Magnetic moments of Gd2ScNbO7 (Imma)

The starting structure is Materials Project mp-1224704.

VASP relaxed the atoms and the lattice in PBE+U, with PBE PAW potentials (O, Sc_sv, Nb_pv, Gd), a 520 eV cutoff, Gaussian smearing of 0.05 eV, U = 6 eV on Gd f and 4×4×4 k-points along the computed cell's own vectors. The spins are collinear and spin–orbit coupling is left out, so no moment has an orbital part. An atom's moment is the part within a sphere round it, so the atoms' moments needn't add up to the cell's. In a test, a search of spin orders like the one below ended with antiparallel spins for three in four known antiferromagnets, and with parallel ones for seven in eight ferromagnets.

Computing times, on virtual CPUs of a shared Intel Xeon server
Method | k-points | Work | Runs | Total CPU time
PBE+U (VASP) | 4×4×4 | 1 cell of 22 atoms, relaxed | 4 | 11 h
A total includes any relaxation, mostly from another method's geometry, and further runs for band edges, spin states, other properties or references, whose cells and meshes can differ.

The PBE+U formation energy is against the pure elements, each relaxed by the same method. It includes the fitted corrections of Wang et al. (2021) that the Materials Project uses: −0.687 eV for each O. In a test on known compounds, such values lay typically 0.05 eV per atom from measured enthalpies, and over 0.18 in one case of ten. It doesn't show whether the crystal is stable against other compounds.

Net spin moment of the 22-atom cell: PBE+U gives 28.00 μB
Formation energy: PBE+U gives −3.670 eV/atom
Volume: PBE+U gives 13.27 Å³ per atom

In PBE+U the state given has parallel spins, and a gap at the computed k-points. Its spins started with sizes of 0.6 μB on Nb and 7 μB on Gd. The crystal was first relaxed from a start with parallel spins, and two other patterns of signs were then tried at that geometry. The first state is the one given. The nearest other had antiparallel spins that cancel, and lay within 1 meV per atom of Gd of it, above or below. So small a difference leaves the true order open. The relaxation kept the symmetry of the atoms and their starting spins. Any distortions of under 0.02 Å were then averaged out.

The crystal is orthorhombic (Imma). Its 22-atom cell in extended XYZ format, in Å:
22
Lattice="-3.6885 3.762 5.2588 3.6885 -3.762 5.2588 3.6885 3.762 -5.2588" pbc="T T T"
O 0 1.881 6.611
O 3.688 1.881 -1.352
O 0 5.643 0.738
O 3.688 1.881 1.604
O 2.203 3.522 3.939
O 1.485 4.002 -1.32
O -2.203 3.522 3.939
O 2.203 0.24 3.939
O 3.688 -1.881 4.52
O 0 1.881 3.655
O 1.485 0.24 1.32
O 2.203 -0.24 6.579
O 5.892 0.24 1.32
O 1.485 3.522 1.32
Sc -1.844 1.881 2.629
Sc 1.844 1.881 2.629
Nb 0 3.762 0
Nb 0 0 0
Gd 1.844 -1.881 2.629
Gd 1.844 1.881 -2.629
Gd 3.688 0 0
Gd 0 0 5.259

Spin moments in μB, in the same order of atoms:
PBE+U: −0.03 −0.03 0.00 −0.01 −0.01 −0.01 −0.01 −0.01 0.00 −0.01 −0.01 −0.01 −0.01 −0.01 0.00 0.00 0.00 0.00 6.84 6.84 6.84 6.84